Tetragonal TiCuAl6 from first principles

The starting structure is that of CuAl3 (Pm-3m), with half of the Cu replaced by Ti in one ordered arrangement.

We optimised the atoms and lattice with plane-wave r2SCAN in our DFT code, keeping the symmetry. For comparison we relaxed it with the hybrid HSE06 (our DFT code), PBEsol (our DFT code) and the machine-learned potential PET-OMAD-S.

Computing times, on virtual CPUs of a shared AMD EPYC server
Method | k-points | One run
r2SCAN (our DFT code) | 10×10×5 | 36 s on 1 CPU
r2SCAN (VASP) | 10×10×5 | not given
PBEsol (our DFT code) | 10×10×5 | 22 s on 1 CPU
rSCAN (VASP) | 10×10×5 | not given
rMS-RPBEl (VASP) | 10×10×5 | not given
HSE06 (our DFT code) | 8×8×4 | 69 s on 2 CPUs
HISS (our DFT code) | 8×8×4 | 70 s on 2 CPUs
PET-OMAD-S | n/a | under 1 s on 1 CPU
PBEsol+DMFT (w2dynamics) | 10×10×6 | not given
One run is the wall time to compute the 8-atom cell from scratch, at fixed geometry with those k-points, plus any analysis of its bands, orbitals and charges, which differs between methods. DMFT's k-points and times are for primitive cells, which can have fewer atoms, and one run covers its bands and all the iterations of its loop.

HSE06 tends to make a metal's bands too wide and its moments too large, so a GGA is often nearer to measurement. The density of states is a broadened average over interpolated bands, and can be 20% or more from the value at the Fermi level itself.

data_TiCuAl6
_symmetry_space_group_name_H-M 'P4/mmm'
_symmetry_Int_Tables_number 123
_cell_length_a 3.901
_cell_length_b 3.901
_cell_length_c 7.959
_cell_angle_alpha 90
_cell_angle_beta 90
_cell_angle_gamma 90
loop_
_atom_site_label
_atom_site_fract_x
_atom_site_fract_y
_atom_site_fract_z
Al1 0.5 0.5 0
Al2 0 0.5 0.2562
Al3 0.5 0.5 0.5
Ti1 0 0 0
Cu1 0 0 0.5

Formation energy (eV/atom): r2SCAN gives −0.190, HSE06 gives −0.182, PBEsol gives −0.178, PET-OMAD-S gives −0.197
Volume per atom (Å³): r2SCAN gives 15.14, HSE06 gives 15.36, PBEsol gives 15.12, PET-OMAD-S gives 15.07
Bulk modulus (GPa): PET-OMAD-S gives 91
Density of states at E_F (states/eV per atom): r2SCAN gives 0.51, HSE06 gives 0.44, PBEsol gives 0.55
Highest phonon at Γ (cm⁻¹): HSE06 gives 332, PBEsol gives 339, PET-OMAD-S gives 345

It has no band gap in r2SCAN. It has none in HSE06 or HISS either. Dynamical mean-field theory (PBEsol+DMFT in w2dynamics; U = 3.7 eV and J = 0.57 eV on Ti d) describes the paramagnet at 600 K. Such results depend on U and J. The paramagnet is a Fermi liquid. It has a mass enhancement of 1.1 and no large unscreened d moment.

At 0 K, PBEsol finds an imaginary vibration in a supercell of 144 atoms, which may only come from too few k-points, though the hybrid HISS in our DFT code finds no imaginary vibration at the zone centre.